Relaxed structures: TaNi2

In TaNi2, every Ni atom was replaced by Mo or W. Each began in the structure of TaNi2, and the atoms and the lattice relaxed within its symmetry.

TaNi2 (I4/mmm), relaxed in PBEsol (VASP):
{"group": "I4/mmm", "cell": {"a": 3.135, "c": 7.793}, "sites": [["Ni", "4e", 0, 0, 0.3334], ["Ta", "2a", 0, 0, 0]]}

TaW2 (I4/mmm), held on the lattice of TaNi2, relaxed in PBEsol (VASP):
{"group": "I4/mmm", "cell": {"a": 3.135, "c": 7.793}, "sites": [["Ta", "2a", 0, 0, 0], ["W", "4e", 0, 0, 0.3325]]}
